Relaxed structures: CrNi3

One point defect at a time was put into CrNi3: Cr vacancy; Ni-on-Cr antisite; Ni vacancy. The perfect cell has 24 atoms. Its lattice was held, and the atoms relaxed.

CrNi3 (P63/mmc), spin-polarized, relaxed in r2SCAN:
{"group": "P6_3/mmc", "cell": {"a": 4.985, "c": 4.068}, "sites": [["Cr", "2d", "1/3", "2/3", 0.75], ["Ni", "6h", 0.1652, 0.3305, 0.25]]}

A neutral Cr vacancy in CrNi3 (P63/mmc), 24-atom cell, spin-polarized, relaxed in r2SCAN:
{"group": "R32", "cell": {"a": 8.634, "c": 12.205}, "sites": [["Cr", "6c", 0, 0, 0.1674], ["Cr", "9d", 0, 0.3325, 0], ["Ni", "9d", 0, 0.8295, 0], ["Ni", "9e", 0, 0.5015, 0.5], ["Ni", "18f", 0.001, 0.8328, 0.3348], ["Ni", "18f", 0.005, 0.5035, 0.1664]]}

A neutral Cr vacancy in CrNi3 (P63/mmc), 24-atom cell, spin-polarized, relaxed in PBEsol:
{"group": "R32", "cell": {"a": 8.535, "c": 12.106}, "sites": [["Cr", "6c", 0, 0, 0.17], ["Cr", "9d", 0, 0.3343, 0], ["Ni", "9d", 0, 0.8347, 0], ["Ni", "9e", 0, 0.5011, 0.5], ["Ni", "18f", 0.0001, 0.4991, 0.8336], ["Ni", "18f", 0.0003, 0.8338, 0.6661]]}

A neutral Ni-on-Cr antisite in CrNi3 (P63/mmc), 24-atom cell, spin-polarized, relaxed in r2SCAN:
{"group": "R32", "cell": {"a": 8.634, "c": 12.205}, "sites": [["Cr", "6c", 0, 0, 0.1661], ["Cr", "9d", 0, 0.3323, 0], ["Ni", "3b", 0, 0, 0.5], ["Ni", "9d", 0, 0.8294, 0], ["Ni", "9e", 0, 0.5, 0.5], ["Ni", "18f", 0.0009, 0.5033, 0.1664], ["Ni", "18f", 0.001, 0.8338, 0.3337]]}

A neutral Ni-on-Cr antisite in CrNi3 (P63/mmc), 24-atom cell, spin-polarized, relaxed in PBEsol:
{"group": "R32", "cell": {"a": 8.535, "c": 12.106}, "sites": [["Cr", "6c", 0, 0, 0.1683], ["Cr", "9d", 0, 0.3334, 0], ["Ni", "3b", 0, 0, 0.5], ["Ni", "9d", 0, 0.8348, 0], ["Ni", "9e", 0, 0.5006, 0.5], ["Ni", "18f", 0.0005, 0.834, 0.6671], ["Ni", "18f", 0.0025, 0.5005, 0.8334]]}

A neutral Ni vacancy in CrNi3 (P63/mmc), 24-atom cell, spin-polarized, relaxed in r2SCAN:
23
Lattice="2.4923 -4.3168 -4.0683 -4.9847 0 -4.0683 2.4923 4.3168 -4.0683" pbc="T T T"
Ni -0.02 -1.435 -9.152
Ni -1.241 0.717 -9.169
Ni 1.227 0.684 -9.158
Cr 2.491 1.478 -7.187
Ni -2.492 -2.88 -7.12
Cr 0.001 -2.839 -7.052
Ni -1.231 -0.702 -7.13
Ni 1.224 -0.71 -7.12
Ni 3.745 -0.714 -7.115
Cr -2.492 1.435 -7.12
Ni 0.002 1.425 -7.122
Ni -1.252 3.602 -7.124
Ni 1.265 -3.633 -5.081
Cr -2.409 -1.437 -5.091
Cr 2.409 -1.437 -5.08
Ni -3.743 0.717 -5.07
Ni -1.223 0.703 -5.076
Ni 1.223 0.703 -5.095
Cr 0 2.874 -5.085
Ni 2.513 2.882 -5.087
Ni -1.224 -0.71 -3.051
Ni 1.231 -0.702 -3.041
Ni -0.002 1.425 -3.048

A neutral Ni vacancy in CrNi3 (P63/mmc), 24-atom cell, spin-polarized, relaxed in PBEsol:
23
Lattice="2.4639 -4.2675 -4.0353 -4.9277 0 -4.0353 2.4639 4.2675 -4.0353" pbc="T T T"
Ni -0.021 -1.421 -9.084
Ni -1.24 0.714 -9.089
Ni 1.241 0.713 -9.077
Ni -2.464 -2.836 -7.062
Ni -1.222 -0.718 -7.054
Ni 1.214 -0.73 -7.053
Ni 3.687 -0.714 -7.064
Cr -2.464 1.417 -7.062
Ni -0.001 1.42 -7.061
Cr 2.463 1.456 -7.104
Ni -1.223 3.553 -7.06
Cr 0.001 -2.811 -7.02
Ni 1.229 0.702 -5.055
Ni 1.223 -3.554 -5.047
Cr -2.399 -1.421 -5.048
Cr 2.399 -1.421 -5.04
Ni -3.688 0.714 -5.035
Ni -1.229 0.702 -5.034
Cr 0 2.844 -5.044
Ni 2.484 2.847 -5.04
Ni -1.214 -0.73 -3.035
Ni 1.222 -0.718 -3.035
Ni 0.001 1.42 -3.028
